Relaxed structures: SnSiO4

Biaxial strain was applied to SnSiO4 in the (010) plane. Positive strain is tensile. Indices refer to the conventional cell of the ordered crystal (C2). The atoms and the rest of the lattice relaxed, so that the only stress is the imposed one.

SnSiO4 (C2), unstable to distortion according to a learned potential, relaxed in LDA (VASP):
{"group": "C2", "cell": {"a": 5.164, "b": 9.246, "c": 8.696, "beta": 90.26}, "sites": [["O", "2a", 0, 0.3637, 0], ["O", "2b", 0, 0.6436, 0.5], ["O", "4c", 0.1089, 0.6931, 0.7929], ["O", "4c", 0.1678, 0.2912, 0.6605], ["O", "4c", 0.2312, 0.0151, 0.7234], ["Si", "4c", 0.1213, 0.6613, 0.3311], ["Sn", "4c", 0.1186, 0.3356, 0.2054]]}

SnSiO4 (C2), +1% biaxial strain in the (010) plane, relaxed in LDA (VASP):
{"group": "C2", "cell": {"a": 5.215, "b": 9.186, "c": 8.783, "beta": 90.27}, "sites": [["O", "2a", 0, 0.3597, 0], ["O", "2b", 0, 0.6456, 0.5], ["O", "4c", 0.1189, 0.6918, 0.7892], ["O", "4c", 0.1775, 0.2933, 0.6645], ["O", "4c", 0.2406, 0.0152, 0.7237], ["Si", "4c", 0.1138, 0.6622, 0.331], ["Sn", "4c", 0.1106, 0.3348, 0.2052]]}

SnSiO4 (C2), +2% biaxial strain in the (010) plane, relaxed in LDA (VASP):
{"group": "C2", "cell": {"a": 5.266, "b": 9.126, "c": 8.87, "beta": 90.27}, "sites": [["O", "2a", 0, 0.3559, 0], ["O", "2b", 0, 0.6476, 0.5], ["O", "4c", 0.1306, 0.6902, 0.7851], ["O", "4c", 0.1889, 0.2956, 0.6691], ["O", "4c", 0.2492, 0.5153, 0.2759], ["Si", "4c", 0.1053, 0.6632, 0.3309], ["Sn", "4c", 0.1016, 0.3339, 0.2049]]}

SnSiO4 (C2), +3% biaxial strain in the (010) plane, relaxed in LDA (VASP):
{"group": "C2", "cell": {"a": 5.318, "b": 9.074, "c": 8.957, "beta": 90.27}, "sites": [["O", "2a", 0, 0.3512, 0], ["O", "2b", 0, 0.6498, 0.5], ["O", "4c", 0.1423, 0.689, 0.7807], ["O", "4c", 0.2004, 0.2977, 0.6739], ["O", "4c", 0.2383, 0.5154, 0.2754], ["Si", "4c", 0.0965, 0.6642, 0.3307], ["Sn", "4c", 0.0925, 0.3332, 0.2047]]}

SnSiO4 (C2), +3% biaxial strain in the (010) plane, other dimensions held, relaxed in LDA (VASP):
{"group": "C2", "cell": {"a": 5.318, "b": 9.247, "c": 8.957, "beta": 90.27}, "sites": [["O", "2a", 0, 0.3517, 0], ["O", "2b", 0, 0.6488, 0.5], ["O", "4c", 0.1434, 0.6931, 0.7801], ["O", "4c", 0.1985, 0.2928, 0.6736], ["O", "4c", 0.23, 0.5158, 0.2741], ["Si", "4c", 0.0948, 0.6635, 0.3303], ["Sn", "4c", 0.0915, 0.3345, 0.2051]]}
